Hexagonal MoWRe6 from first principles

MoWRe6 was built from MoRe3 (Pmm2; itself made from Re by substitution) by relaxing it anew from a structure of space group P-6m2, then making a 1 + 1 superlattice of Mo and W (0001) planes.

We optimised the atoms and lattice with plane-wave PBEsol in Quantum ESPRESSO, keeping the symmetry. For comparison we relaxed it with the machine-learned potential PET-OMAD-S.

Computing times, on virtual CPUs of a shared server
Method | k-points | Work | Runs | Total CPU time
PBEsol (Quantum ESPRESSO) | 13×13×1 to 15×15×4 | 4 cells of 4 to 16 atoms, relaxed | 21 | 5.5 h
PET-OMAD-S | n/a | 4 cells of 4 to 16 atoms, relaxed, some with elastic constants | 50 | 0.3 min
This crystal was computed as one of a series. A total includes any relaxation, mostly from another method's geometry, and further runs for band edges, spin states, other properties or references, whose cells and meshes can differ.

The density of states is a broadened average over interpolated bands, and can be 20% or more from the value at the Fermi level itself. The k-mesh alone can make changes of about 3% in the density of states, so its trend here is hardly resolved.

The crystal is hexagonal, P-6m2 (No. 187), with a = 2.757 Å, c = 18.037 Å. Its sites are W 1e (2/3, 1/3, 0); Mo 1f (2/3, 1/3, 1/2); Re 2i (2/3, 1/3, 0.2505), 2h (1/3, 2/3, 0.1290), 2h (1/3, 2/3, 0.3729).

Formation energy (eV/atom): PBEsol gives 0.133, PET-OMAD-S gives 0.111
Volume per atom (Å³): PBEsol gives 14.84, PET-OMAD-S gives 14.85
Bulk modulus (GPa): PET-OMAD-S gives 314
Density of states within 0.4 eV of E_F (states/eV per atom): PBEsol gives 0.98

It has no band gap in PBEsol, and the states at the Fermi level are mainly Re d.

At 0 K, PET-OMAD-S finds no imaginary vibration in a supercell of 32 atoms. In PBEsol it is unstable against its elements.